Relaxed structures: Zn2SnGeO6

Biaxial strain was applied to Zn2SnGeO6 in the (0001) plane. Positive strain is tensile. The atoms and the rest of the lattice relaxed, so that the only stress is the imposed one.

Zn2SnGeO6 (R3), relaxed in LDA (GPAW):
{"group": "R3", "cell": {"a": 5.101, "c": 13.633}, "sites": [["Ge", "3a", 0, 0, 0.1532], ["O", "9b", 0.0006, 0.2909, 0.2461], ["O", "9b", 0.0032, 0.6362, 0.4194], ["Sn", "3a", 0, 0, 0.85], ["Zn", "3a", 0, 0, 0.367], ["Zn", "3a", 0, 0, 0.6331]]}

Zn2SnGeO6 (R3), -2.4% biaxial strain in the (0001) plane, relaxed in LDA (GPAW):
{"group": "R3", "cell": {"a": 4.979, "c": 13.938}, "sites": [["Ge", "3a", 0, 0, 0.1535], ["O", "9b", 0.0034, 0.2932, 0.2456], ["O", "9b", 0.004, 0.637, 0.4193], ["Sn", "3a", 0, 0, 0.8496], ["Zn", "3a", 0, 0, 0.3638], ["Zn", "3a", 0, 0, 0.6384]]}

Zn2SnGeO6 (R3), -1.2% biaxial strain in the (0001) plane, relaxed in LDA (GPAW):
{"group": "R3", "cell": {"a": 5.04, "c": 13.782}, "sites": [["Ge", "3a", 0, 0, 0.8467], ["O", "9b", 0.0338, 0.6968, 0.914], ["O", "9b", 0.0433, 0.3748, 0.4208], ["Sn", "3a", 0, 0, 0.1502], ["Zn", "3a", 0, 0, 0.3642], ["Zn", "3a", 0, 0, 0.6345]]}

Zn2SnGeO6 (R3), +1.2% biaxial strain in the (0001) plane, relaxed in LDA (GPAW):
{"group": "R3", "cell": {"a": 5.163, "c": 13.493}, "sites": [["Ge", "3a", 0, 0, 0.1531], ["O", "9b", 0.0027, 0.6361, 0.4196], ["O", "9b", 0.0431, 0.376, 0.9131], ["Sn", "3a", 0, 0, 0.8501], ["Zn", "3a", 0, 0, 0.3684], ["Zn", "3a", 0, 0, 0.6302]]}

Zn2SnGeO6 (R3), +2.4% biaxial strain in the (0001) plane, relaxed in LDA (GPAW):
{"group": "R3", "cell": {"a": 5.224, "c": 13.357}, "sites": [["Ge", "3a", 0, 0, 0.8469], ["O", "9b", 0.001, 0.291, 0.7533], ["O", "9b", 0.0326, 0.6972, 0.9134], ["Sn", "3a", 0, 0, 0.1499], ["Zn", "3a", 0, 0, 0.3725], ["Zn", "3a", 0, 0, 0.6303]]}

Zn2SnGeO6 (R3), +2.4% biaxial strain in the (0001) plane, other dimensions held, relaxed in LDA (GPAW):
{"group": "R3", "cell": {"a": 5.224, "c": 13.633}, "sites": [["Ge", "3a", 0, 0, 0.8461], ["O", "9b", 0.0022, 0.2919, 0.7536], ["O", "9b", 0.0313, 0.6969, 0.9121], ["Sn", "3a", 0, 0, 0.1514], ["Zn", "3a", 0, 0, 0.3739], ["Zn", "3a", 0, 0, 0.6313]]}
